Relaxed structures: Ga7P3As4

One point defect at a time was put into Ga7P3As4: As vacancy (site 1 of 4); P-on-As antisite (site 1 of 4). The perfect cell has 28 atoms. Its lattice was held, and the atoms relaxed.

A neutral As vacancy (site 1 of 4) in Ga7P3As4 (Imm2), 28-atom cell, spin-polarized, relaxed in r2SCAN:
27
Lattice="3.9435 -3.9435 0 3.9435 3.9435 0 -1.9717 1.9717 19.4897" pbc="T T T"
As 1.973 0.075 1.403
As 5.91 0.073 1.401
Ga 1.954 -1.876 2.87
Ga 1.985 2.068 2.872
As 3.941 -1.822 4.306
As 3.942 2.146 4.352
Ga 3.942 0.147 5.77
Ga -0.002 0.223 5.833
P 2.012 0.265 7.171
P 5.871 0.267 7.172
Ga 1.841 -1.673 8.569
Ga 2.091 2.269 8.565
As -0.004 1.857 9.762
Ga 3.942 3.383 10.51
Ga 3.941 -0.527 11.542
P 1.828 -0.164 12.374
P 2.111 3.78 12.374
Ga 1.962 1.82 13.77
Ga 5.921 1.821 13.77
P -0.002 1.888 15.144
P 3.941 1.856 15.13
Ga 3.942 -0.079 16.517
Ga 3.94 3.864 16.493
As 1.964 -0.015 17.962
As 1.975 3.931 17.967
Ga 1.971 -1.96 19.434
Ga 1.968 1.976 19.429

A neutral As vacancy (site 1 of 4) in Ga7P3As4 (Imm2), 28-atom cell, spin-polarized, relaxed in PBEsol:
27
Lattice="3.9376 -3.9376 0 3.9376 3.9376 0 -1.9688 1.9688 19.4382" pbc="T T T"
As 1.97 0.075 1.4
As 5.9 0.072 1.398
Ga 1.946 -1.877 2.868
Ga 1.987 2.062 2.871
As 3.935 -1.827 4.3
As 3.936 2.138 4.359
Ga 3.936 0.132 5.769
Ga -0.002 0.219 5.836
P 2.008 0.262 7.17
P 5.862 0.263 7.17
Ga 1.821 -1.678 8.559
Ga 2.108 2.259 8.557
As -0.003 1.836 9.742
Ga 3.935 3.364 10.509
Ga 3.935 -0.51 11.505
P 1.812 -0.151 12.325
P 2.121 3.786 12.326
Ga 1.954 1.829 13.717
Ga 5.916 1.83 13.717
P -0.002 1.895 15.09
P 3.935 1.858 15.071
Ga 3.933 3.861 16.431
Ga 3.937 -0.073 16.46
As 1.96 -0.012 17.904
As 1.973 3.928 17.911
Ga 1.968 -1.956 19.379
Ga 1.965 1.973 19.372

A neutral P-on-As antisite (site 1 of 4) in Ga7P3As4 (Imm2), 28-atom cell, relaxed in r2SCAN:
28
Lattice="3.9435 -3.9435 0 3.9435 3.9435 0 -1.9717 1.9717 19.4897" pbc="T T T"
As 1.972 0 1.386
As 5.915 0 1.384
Ga 1.977 1.972 2.827
Ga 5.91 1.971 2.827
As 3.943 -1.972 4.257
As 3.943 1.972 4.277
Ga 0 0.012 5.709
Ga 3.943 -0.012 5.709
P 1.972 0 7.053
P 5.915 0 7.053
Ga 2.013 1.972 8.398
Ga 5.874 1.972 8.398
As 0 1.972 9.787
P 3.943 1.972 9.788
Ga 3.944 0.04 11.177
Ga 3.943 3.903 11.177
P 1.972 0 12.52
P 1.972 3.943 12.52
Ga 1.983 -1.972 13.864
Ga 1.961 1.972 13.864
P 0 1.972 15.217
P 3.943 1.972 15.199
Ga 3.944 0.004 16.551
Ga 3.943 3.939 16.551
As 1.972 0 17.991
As 1.972 3.943 17.994
Ga 1.973 -1.97 19.433
Ga 1.97 1.97 19.433

A neutral P-on-As antisite (site 1 of 4) in Ga7P3As4 (Imm2), 28-atom cell, relaxed in PBEsol:
28
Lattice="3.9376 -3.9376 0 3.9376 3.9376 0 -1.9688 1.9688 19.4382" pbc="T T T"
As 1.969 0 1.383
As 5.906 0 1.379
Ga 1.976 1.97 2.822
Ga 5.9 1.968 2.822
As 3.938 -1.969 4.248
As 3.938 1.969 4.272
Ga 0 0.014 5.701
Ga 3.937 -0.014 5.701
P 1.969 0 7.039
P 5.906 0 7.039
Ga 2.011 1.969 8.378
Ga 5.864 1.969 8.378
As 0 1.969 9.764
P 3.938 1.969 9.764
Ga 3.938 0.042 11.15
Ga 3.938 3.896 11.15
P 1.969 0 12.486
P 1.969 3.938 12.487
Ga 1.981 -1.969 13.824
Ga 1.957 1.969 13.824
P 0 1.969 15.173
P 3.938 1.969 15.152
Ga 3.939 0.005 16.5
Ga 3.937 3.932 16.5
As 1.969 0 17.938
As 1.969 3.938 17.942
Ga 1.971 -1.967 19.378
Ga 1.967 1.967 19.378
